Relaxed structures: CdZnTe2

One point defect at a time was put into CdZnTe2: Zn vacancy; Te vacancy (next to 1 Cd and 3 Zn). The perfect cell has 36 atoms. Its lattice was held, and the atoms relaxed.

A neutral Zn vacancy in CdZnTe2 (P3m1), 36-atom cell, relaxed in r2SCAN (VASP):
{"group": "R3m", "cell": {"a": 13.383, "c": 22.169}, "sites": [["Cd", "9b", 0.1046, 0.2093, 0.3343], ["Cd", "9b", 0.1082, 0.5541, 0.6712], ["Cd", "9b", 0.1105, 0.5553, 0.3369], ["Te", "3a", 0, 0, 0.2721], ["Te", "3a", 0, 0, 0.6203], ["Te", "3a", 0, 0, 0.9544], ["Te", "9b", 0.1105, 0.221, 0.4624], ["Te", "9b", 0.1105, 0.5553, 0.4642], ["Te", "9b", 0.1109, 0.5555, 0.7972], ["Te", "18c", 0.0006, 0.3349, 0.9526], ["Zn", "3a", 0, 0, 0.5006], ["Zn", "3a", 0, 0, 0.8346], ["Zn", "18c", 0.0038, 0.3334, 0.1654]]}

A neutral Zn vacancy in CdZnTe2 (P3m1), 36-atom cell, relaxed in PBEsol (VASP):
{"group": "R3m", "cell": {"a": 13.264, "c": 21.975}, "sites": [["Cd", "9b", 0.1042, 0.2084, 0.3341], ["Cd", "9b", 0.1084, 0.5542, 0.6722], ["Cd", "9b", 0.1106, 0.5553, 0.337], ["Te", "3a", 0, 0, 0.27], ["Te", "3a", 0, 0, 0.6201], ["Te", "3a", 0, 0, 0.9545], ["Te", "9b", 0.1081, 0.2162, 0.1317], ["Te", "9b", 0.1101, 0.5551, 0.4643], ["Te", "9b", 0.1106, 0.2213, 0.4621], ["Te", "18c", 0.0006, 0.3324, 0.286], ["Zn", "3a", 0, 0, 0.4997], ["Zn", "3a", 0, 0, 0.8343], ["Zn", "18c", 0.0006, 0.3386, 0.8316]]}

A neutral Zn vacancy in CdZnTe2 (P3m1), 36-atom cell, relaxed in LDA (CP2K):
{"group": "R3m", "cell": {"a": 13.166, "c": 21.834}, "sites": [["Cd", "9b", 0.1042, 0.2084, 0.3344], ["Cd", "9b", 0.1084, 0.5542, 0.6722], ["Cd", "9b", 0.1105, 0.5552, 0.3372], ["Te", "3a", 0, 0, 0.27], ["Te", "3a", 0, 0, 0.6199], ["Te", "3a", 0, 0, 0.9542], ["Te", "9b", 0.1076, 0.2152, 0.1318], ["Te", "9b", 0.11, 0.555, 0.4645], ["Te", "9b", 0.1106, 0.2213, 0.4623], ["Te", "18c", 0.0008, 0.3324, 0.2859], ["Zn", "3a", 0, 0, 0.4996], ["Zn", "3a", 0, 0, 0.8341], ["Zn", "18c", 0.0006, 0.3388, 0.8315]]}

A neutral Te vacancy (next to 1 Cd and 3 Zn) in CdZnTe2 (P3m1), 36-atom cell, relaxed in r2SCAN (VASP):
35
Lattice="0 7.7268 7.3898 -6.6916 3.8634 -7.3898 -6.6916 -3.8634 7.3898" pbc="T T T"
Zn -6.836 3.739 -3.806
Te -6.718 3.893 -1.179
Cd -6.77 1.269 -0.096
Cd -2.179 1.269 -0.096
Cd -9.067 5.126 -0.119
Cd -4.475 5.122 -0.07
Cd -6.776 9.113 -0.053
Cd -11.166 0.566 1.735
Te -6.689 1.301 2.778
Te -2.26 1.301 2.778
Te -4.475 5.141 2.765
Te -8.892 5.248 2.785
Te -6.74 8.937 2.815
Zn -8.805 -0.125 3.584
Zn -6.707 3.86 3.632
Zn -2.242 3.86 3.632
Zn -4.475 7.704 3.649
Zn -4.475 0.02 3.821
Zn -11.166 4.54 3.848
Zn -8.985 7.776 3.839
Te -8.922 0.03 6.21
Te -11.166 3.911 6.344
Te -6.684 3.875 6.271
Te -2.265 3.875 6.271
Te -4.475 7.739 6.286
Te -4.475 -0.319 6.428
Te -9.183 7.874 6.494
Cd -6.574 1.262 7.27
Cd -8.865 5.249 7.336
Cd -4.475 5.171 7.422
Te -6.748 1.384 10.175
Te -8.901 5.073 10.205
Te -4.475 5.188 10.248
Zn -6.656 3.913 11.229
Te -6.458 4.011 13.884

A neutral Te vacancy (next to 1 Cd and 3 Zn) in CdZnTe2 (P3m1), 36-atom cell, relaxed in PBEsol (VASP):
35
Lattice="0 7.658 7.3251 -6.632 3.829 -7.3251 -6.632 -3.829 7.3251" pbc="T T T"
Zn -6.705 3.73 -3.808
Te -6.659 3.859 -1.182
Cd -6.709 1.266 -0.087
Cd -2.16 1.266 -0.087
Cd -8.992 5.069 -0.125
Cd -4.435 5.068 -0.064
Cd -6.713 9.028 -0.043
Cd -11.067 0.492 1.68
Te -4.435 5.089 2.744
Te -6.641 1.289 2.757
Te -2.229 1.289 2.757
Te -8.804 5.218 2.753
Te -6.681 8.851 2.795
Zn -8.796 -0.099 3.518
Zn -6.652 3.828 3.601
Zn -2.217 3.828 3.601
Zn -4.435 7.628 3.61
Zn -4.435 0.032 3.789
Zn -11.067 4.504 3.807
Zn -8.916 7.716 3.814
Te -8.843 0.03 6.143
Te -6.625 3.838 6.224
Te -2.245 3.838 6.224
Te -4.435 7.674 6.235
Te -11.067 3.875 6.296
Te -4.435 -0.364 6.382
Te -9.128 7.819 6.47
Cd -6.51 1.24 7.2
Cd -8.789 5.199 7.282
Cd -4.435 5.129 7.355
Te -6.697 1.389 10.079
Te -8.82 5.022 10.121
Te -4.435 5.154 10.158
Zn -6.586 3.887 11.139
Te -6.374 3.99 13.795

A neutral Te vacancy (next to 1 Cd and 3 Zn) in CdZnTe2 (P3m1), 36-atom cell, relaxed in LDA (CP2K):
35
Lattice="0 7.6012 7.278 -6.5829 3.8006 -7.278 -6.5829 -3.8006 7.278" pbc="T T T"
Zn -6.649 3.709 -3.792
Te -6.61 3.832 -1.183
Cd -6.653 1.259 -0.086
Cd -2.151 1.259 -0.086
Cd -8.921 5.035 -0.117
Cd -4.402 5.033 -0.067
Cd -6.667 8.962 -0.039
Cd -10.985 0.487 1.712
Te -6.59 1.278 2.74
Te -2.214 1.278 2.74
Te -4.402 5.051 2.724
Te -8.738 5.177 2.739
Te -6.635 8.786 2.781
Zn -8.738 -0.092 3.486
Zn -6.6 3.798 3.571
Zn -2.204 3.798 3.571
Zn -4.402 7.574 3.576
Zn -4.402 0.033 3.766
Zn -10.985 4.448 3.775
Zn -8.852 7.654 3.79
Te -8.777 0.031 6.095
Te -6.575 3.81 6.176
Te -2.229 3.81 6.176
Te -4.402 7.613 6.185
Te -4.402 -0.364 6.342
Te -10.985 3.85 6.254
Te -9.062 7.767 6.431
Cd -6.465 1.234 7.161
Cd -8.72 5.161 7.239
Cd -4.402 5.089 7.31
Te -6.648 1.376 10.017
Te -8.751 4.986 10.059
Te -4.402 5.117 10.096
Zn -6.535 3.854 11.068
Te -6.325 3.966 13.709
